Relaxed structures: AuAsTe

Films of AuAsTe with (010) faces were cut to different thicknesses. Each has the bulk's composition, and bare surfaces. Indices refer to the conventional cell of the ordered crystal (Cm). The in-plane lattice was held at the bulk's, and all atoms relaxed.

AuAsTe (Cm), relaxed in PBEsol:
{"group": "Cm", "cell": {"a": 7.376, "b": 3.99, "c": 4.697, "beta": 90.31}, "sites": [["As", "2a", 0.3722, 0, 0.2757], ["Au", "2a", 0.0021, 0, 0.0022], ["Te", "2a", 0.1372, 0.5, 0.6729]]}

The (010) surface of AuAsTe (Cm), 4.0 Å film, relaxed in PBEsol:
6
Lattice="4.6963 0.0114 0 -0.0585 7.3765 0 0 0 14.9932" pbc="T T F"
Te 3.161 1.854 6.09
As 1.391 5.584 7.074
Au 4.55 0.045 7.537
Au 4.521 3.733 7.457
As 1.42 1.896 7.919
Te 3.132 5.543 8.903

The (010) surface of AuAsTe (Cm), 6.0 Å film, relaxed in PBEsol:
9
Lattice="4.6963 0.0114 0 -0.0585 7.3765 0 0 0 16.9863" pbc="T T F"
Te 3.354 1.496 6.529
Au 0.019 3.763 6.732
As 1.051 6.006 6.69
As 1.564 2.08 8.493
Te 2.811 5.197 8.493
Au 4.573 7.374 8.493
Au 0.019 3.763 10.255
As 1.051 6.006 10.297
Te 3.354 1.496 10.457

The (010) surface of AuAsTe (Cm), 8.0 Å film, relaxed in PBEsol:
12
Lattice="4.6963 0.0114 0 -0.0585 7.3765 0 0 0 18.9795" pbc="T T F"
Te 3.756 0.965 6.216
As 0.837 6.357 6.464
Au 0.01 3.837 6.632
Au 4.652 0.021 8.568
As 1.286 2.639 8.592
Te 2.938 4.825 8.627
Te 2.967 1.137 10.353
Au 4.623 3.709 10.411
As 1.257 6.327 10.387
Au 0.039 0.149 12.348
As 0.867 2.668 12.515
Te 3.727 4.653 12.763

The (010) surface of AuAsTe (Cm), 10.0 Å film, relaxed in PBEsol:
15
Lattice="4.6963 0.0114 0 -0.0585 7.3765 0 0 0 20.9726" pbc="T T F"
Te 3.848 0.961 6.137
As 0.899 6.291 6.509
Au 0.002 3.736 6.66
Au 4.657 0.03 8.529
Te 2.931 4.821 8.539
As 1.259 2.748 8.64
Te 3.101 1.097 10.486
Au 4.558 3.789 10.486
As 1.181 6.4 10.486
As 1.259 2.748 12.333
Au 4.657 0.03 12.444
Te 2.931 4.821 12.434
Au 0.002 3.736 14.313
As 0.899 6.291 14.464
Te 3.848 0.961 14.836
